Relaxed structures: Ta2Ni3Zn

In Ta2Ni3Zn, one Ta atom in 12 was replaced by V, Mo or W. All runs used one cell of 36 atoms, in which the atoms and the lattice relaxed.

Ta2Ni3Zn (P63/mmc), relaxed in HSE06:
{"group": "P6_3/mmc", "cell": {"a": 4.876, "c": 7.648}, "sites": [["Ni", "6h", 0.1723, 0.3446, 0.25], ["Ta", "4f", "1/3", "2/3", 0.5511], ["Zn", "2a", 0, 0, 0]]}

V substituting for Ta in Ta2Ni3Zn (P63/mmc), 1 in 12, spin-polarized, relaxed in r2SCAN:
{"group": "P31m", "cell": {"a": 8.371, "c": 7.713}, "sites": [["Ni", "3c", 0, 0.4955, 0.2509], ["Ni", "3c", 0, 0.8384, 0.7503], ["Ni", "6d", 0.1628, 0.3335, 0.2505], ["Ni", "6d", 0.1707, 0.666, 0.7495], ["Ta", "1a", 0, 0, 0.4255], ["Ta", "2b", "1/3", "2/3", 0.0555], ["Ta", "2b", "1/3", "2/3", 0.4317], ["Ta", "3c", 0, 0.3248, 0.9451], ["Ta", "3c", 0, 0.3349, 0.5671], ["V", "1a", 0, 0, 0.0574], ["Zn", "3c", 0, 0.666, 0.0003], ["Zn", "3c", 0, 0.6677, 0.5005]]}

V substituting for Ta in Ta2Ni3Zn (P63/mmc), 1 in 12, spin-polarized, relaxed in PBEsol:
{"group": "P31m", "cell": {"a": 8.348, "c": 7.635}, "sites": [["Ni", "3c", 0, 0.1611, 0.2508], ["Ni", "3c", 0, 0.5053, 0.75], ["Ni", "6d", 0.162, 0.8289, 0.7492], ["Ni", "6d", 0.1708, 0.5056, 0.2494], ["Ta", "1a", 0, 0, 0.5725], ["Ta", "2b", "1/3", "2/3", 0.5573], ["Ta", "2b", "1/3", "2/3", 0.9461], ["Ta", "3c", 0, 0.6674, 0.44], ["Ta", "3c", 0, 0.673, 0.052], ["V", "1a", 0, 0, 0.9533], ["Zn", "3c", 0, 0.3321, 0.9995], ["Zn", "3c", 0, 0.3337, 0.4994]]}

V substituting for Ta in Ta2Ni3Zn (P63/mmc), 1 in 12, spin-polarized, relaxed in HSE06 (doubtful):
{"group": "P31m", "cell": {"a": 8.555, "c": 7.553}, "sites": [["Ni", "3c", 0, 0.4958, 0.751], ["Ni", "3c", 0, 0.8384, 0.2508], ["Ni", "6d", 0.1622, 0.3335, 0.7492], ["Ni", "6d", 0.1713, 0.6666, 0.2496], ["Ta", "1a", 0, 0, 0.5723], ["Ta", "2b", "1/3", "2/3", 0.5678], ["Ta", "2b", "1/3", "2/3", 0.9421], ["Ta", "3c", 0, 0.3256, 0.0579], ["Ta", "3c", 0, 0.3341, 0.4329], ["V", "1a", 0, 0, 0.9383], ["Zn", "3c", 0, 0.6665, 0.4994], ["Zn", "3c", 0, 0.6669, 0.0001]]}

Mo substituting for Ta in Ta2Ni3Zn (P63/mmc), 1 in 12, relaxed in r2SCAN:
{"group": "P31m", "cell": {"a": 8.384, "c": 7.679}, "sites": [["Mo", "1a", 0, 0, 0.9501], ["Ni", "3c", 0, 0.1616, 0.2542], ["Ni", "3c", 0, 0.5048, 0.7503], ["Ni", "6d", 0.1628, 0.8276, 0.7478], ["Ni", "6d", 0.1709, 0.5058, 0.2499], ["Ta", "1a", 0, 0, 0.5762], ["Ta", "2b", "1/3", "2/3", 0.5589], ["Ta", "2b", "1/3", "2/3", 0.9469], ["Ta", "3c", 0, 0.667, 0.438], ["Ta", "3c", 0, 0.6752, 0.05], ["Zn", "3c", 0, 0.3323, 0.9998], ["Zn", "3c", 0, 0.3341, 0.4996]]}

Mo substituting for Ta in Ta2Ni3Zn (P63/mmc), 1 in 12, relaxed in PBEsol:
{"group": "P31m", "cell": {"a": 8.354, "c": 7.642}, "sites": [["Mo", "1a", 0, 0, 0.0491], ["Ni", "3c", 0, 0.4953, 0.2498], ["Ni", "3c", 0, 0.8384, 0.7464], ["Ni", "6d", 0.1625, 0.3347, 0.2518], ["Ni", "6d", 0.1709, 0.6652, 0.7502], ["Ta", "1a", 0, 0, 0.4257], ["Ta", "2b", "1/3", "2/3", 0.0536], ["Ta", "2b", "1/3", "2/3", 0.4419], ["Ta", "3c", 0, 0.3257, 0.9495], ["Ta", "3c", 0, 0.3329, 0.5611], ["Zn", "3c", 0, 0.6659, 0.5004], ["Zn", "3c", 0, 0.6678, 0.0002]]}

Mo substituting for Ta in Ta2Ni3Zn (P63/mmc), 1 in 12, relaxed in HSE06 (doubtful: the cells may differ in a second way, such as a distortion that only some of them made, so their differences needn't come from the stated change):
{"group": "P31m", "cell": {"a": 8.39, "c": 7.771}, "sites": [["Mo", "1a", 0, 0, 0.0335], ["Ni", "3c", 0, 0.1606, 0.7432], ["Ni", "3c", 0, 0.5047, 0.2543], ["Ni", "6d", 0.1628, 0.8267, 0.257], ["Ni", "6d", 0.1713, 0.5055, 0.7447], ["Ta", "1a", 0, 0, 0.3972], ["Ta", "2b", "1/3", "2/3", 0.0254], ["Ta", "2b", "1/3", "2/3", 0.4115], ["Ta", "3c", 0, 0.6674, 0.5893], ["Ta", "3c", 0, 0.676, 0.9739], ["Zn", "3c", 0, 0.333, 0.5005], ["Zn", "3c", 0, 0.3333, 0.0004]]}

W substituting for Ta in Ta2Ni3Zn (P63/mmc), 1 in 12, relaxed in r2SCAN:
{"group": "P31m", "cell": {"a": 8.385, "c": 7.676}, "sites": [["Ni", "3c", 0, 0.4951, 0.2499], ["Ni", "3c", 0, 0.8385, 0.7474], ["Ni", "6d", 0.1624, 0.3344, 0.2515], ["Ni", "6d", 0.1711, 0.6655, 0.75], ["Ta", "1a", 0, 0, 0.4273], ["Ta", "2b", "1/3", "2/3", 0.0537], ["Ta", "2b", "1/3", "2/3", 0.4417], ["Ta", "3c", 0, 0.326, 0.9491], ["Ta", "3c", 0, 0.3333, 0.5606], ["W", "1a", 0, 0, 0.0503], ["Zn", "3c", 0, 0.6664, 0.5004], ["Zn", "3c", 0, 0.6673, 0.0001]]}

W substituting for Ta in Ta2Ni3Zn (P63/mmc), 1 in 12, relaxed in PBEsol:
{"group": "P31m", "cell": {"a": 8.355, "c": 7.64}, "sites": [["Ni", "3c", 0, 0.4952, 0.25], ["Ni", "3c", 0, 0.8385, 0.748], ["Ni", "6d", 0.1621, 0.3339, 0.2512], ["Ni", "6d", 0.1711, 0.6656, 0.75], ["Ta", "1a", 0, 0, 0.4292], ["Ta", "2b", "1/3", "2/3", 0.054], ["Ta", "2b", "1/3", "2/3", 0.4423], ["Ta", "3c", 0, 0.3268, 0.9486], ["Ta", "3c", 0, 0.3332, 0.5598], ["W", "1a", 0, 0, 0.05], ["Zn", "3c", 0, 0.6665, 0.5004], ["Zn", "3c", 0, 0.6672, 0.0001]]}

W substituting for Ta in Ta2Ni3Zn (P63/mmc), 1 in 12, relaxed in HSE06 (doubtful: the cells may differ in a second way, such as a distortion that only some of them made, so their differences needn't come from the stated change):
{"group": "P31m", "cell": {"a": 8.391, "c": 7.775}, "sites": [["Ni", "3c", 0, 0.1604, 0.2559], ["Ni", "3c", 0, 0.5047, 0.7451], ["Ni", "6d", 0.1624, 0.8269, 0.7432], ["Ni", "6d", 0.1715, 0.5053, 0.2555], ["Ta", "1a", 0, 0, 0.6017], ["Ta", "2b", "1/3", "2/3", 0.5896], ["Ta", "2b", "1/3", "2/3", 0.9751], ["Ta", "3c", 0, 0.6677, 0.4102], ["Ta", "3c", 0, 0.6739, 0.0259], ["W", "1a", 0, 0, 0.9675], ["Zn", "3c", 0, 0.3326, 0.4995], ["Zn", "3c", 0, 0.3332, 0.9997]]}
